Relaxed structures: HfNb3N4

One point defect at a time was put into HfNb3N4: N vacancy (next to 6 Nb); Hf vacancy; O interstitial. The perfect cell has 32 atoms. Its lattice was held, and the atoms relaxed.

A neutral N vacancy (next to 6 Nb) in HfNb3N4 (P-6m2), 32-atom cell, relaxed in PBEsol (VASP):
{"group": "P3m1", "cell": {"a": 5.976, "c": 10.997}, "sites": [["Hf", "1c", "2/3", "1/3", 0.9981], ["Hf", "3d", 0.166, 0.332, 0.9989], ["N", "1a", 0, 0, 0.1289], ["N", "1a", 0, 0, 0.3789], ["N", "1a", 0, 0, 0.8673], ["N", "3d", 0.0002, 0.5001, 0.1288], ["N", "3d", 0.0011, 0.5005, 0.6243], ["N", "3d", 0.0037, 0.5018, 0.8722], ["N", "3d", 0.5014, 0.0028, 0.3749], ["Nb", "1b", "1/3", "2/3", 0.2512], ["Nb", "1b", "1/3", "2/3", 0.7487], ["Nb", "1c", "2/3", "1/3", 0.5013], ["Nb", "3d", 0.168, 0.3361, 0.5022], ["Nb", "3d", 0.3335, 0.1668, 0.2507], ["Nb", "3d", 0.3366, 0.1683, 0.7485]]}

A neutral Hf vacancy in HfNb3N4 (P-6m2), 32-atom cell, relaxed in PBEsol (VASP):
{"group": "P-6m2", "cell": {"a": 5.976, "c": 10.997}, "sites": [["Hf", "3j", 0.1715, 0.3431, 0], ["N", "2g", 0, 0, 0.1238], ["N", "2g", 0, 0, 0.374], ["N", "6n", 0.0094, 0.5047, 0.1295], ["N", "6n", 0.5013, 0.0026, 0.3752], ["Nb", "1f", "2/3", "1/3", 0.5], ["Nb", "2h", "1/3", "2/3", 0.2526], ["Nb", "3k", 0.166, 0.3319, 0.5], ["Nb", "6n", 0.3358, 0.1679, 0.2453]]}

A neutral O interstitial in HfNb3N4 (P-6m2), 32-atom cell, relaxed in PBEsol (VASP):
{"group": "P3m1", "cell": {"a": 5.976, "c": 10.997}, "sites": [["Hf", "1b", "1/3", "2/3", 0.0019], ["Hf", "3d", 0.354, 0.177, 0.002], ["N", "1c", "2/3", "1/3", 0.1358], ["N", "1c", "2/3", "1/3", 0.3794], ["N", "1c", "2/3", "1/3", 0.6244], ["N", "1c", "2/3", "1/3", 0.8681], ["N", "3d", 0.1657, 0.3314, 0.6247], ["N", "3d", 0.1657, 0.3314, 0.3792], ["N", "3d", 0.1737, 0.3474, 0.1378], ["N", "3d", 0.1737, 0.3475, 0.8662], ["Nb", "1a", 0, 0, 0.2534], ["Nb", "1a", 0, 0, 0.7505], ["Nb", "1b", "1/3", "2/3", 0.502], ["Nb", "3d", 0.0035, 0.5018, 0.256], ["Nb", "3d", 0.0035, 0.5018, 0.7479], ["Nb", "3d", 0.3336, 0.1668, 0.5019], ["O", "1a", 0, 0, 0.0019]]}
